Relaxed structures: Na2HgGeO4

Hydrostatic pressure was applied to Na2HgGeO4. The atoms and the lattice relaxed at each pressure.

Na2HgGeO4 (Pmm2), at 1.5 GPa, relaxed in PBEsol (VASP):
{"group": "Pmm2", "cell": {"a": 2.956, "b": 4.281, "c": 7.442}, "sites": [["Ge", "1d", 0.5, 0.5, 0.8557], ["Hg", "1a", 0, 0, 0.1498], ["Na", "1a", 0, 0, 0.6199], ["Na", "1d", 0.5, 0.5, 0.4161], ["O", "1b", 0, 0.5, 0.0206], ["O", "1b", 0, 0.5, 0.6867], ["O", "1c", 0.5, 0, 0.3811], ["O", "1c", 0.5, 0, 0.8702]]}

Na2HgGeO4 (Pmm2), at 3 GPa, relaxed in PBEsol (VASP):
{"group": "Pmm2", "cell": {"a": 2.945, "b": 4.266, "c": 7.397}, "sites": [["Ge", "1d", 0.5, 0.5, 0.8552], ["Hg", "1a", 0, 0, 0.1504], ["Na", "1a", 0, 0, 0.6197], ["Na", "1d", 0.5, 0.5, 0.4156], ["O", "1b", 0, 0.5, 0.0213], ["O", "1b", 0, 0.5, 0.6856], ["O", "1c", 0.5, 0, 0.3824], ["O", "1c", 0.5, 0, 0.8697]]}

Na2HgGeO4 (Pmm2), at 4.5 GPa, relaxed in PBEsol (VASP):
{"group": "Pmm2", "cell": {"a": 2.936, "b": 4.252, "c": 7.353}, "sites": [["Ge", "1d", 0.5, 0.5, 0.8548], ["Hg", "1a", 0, 0, 0.151], ["Na", "1a", 0, 0, 0.6196], ["Na", "1d", 0.5, 0.5, 0.415], ["O", "1b", 0, 0.5, 0.022], ["O", "1b", 0, 0.5, 0.6846], ["O", "1c", 0.5, 0, 0.3837], ["O", "1c", 0.5, 0, 0.8692]]}
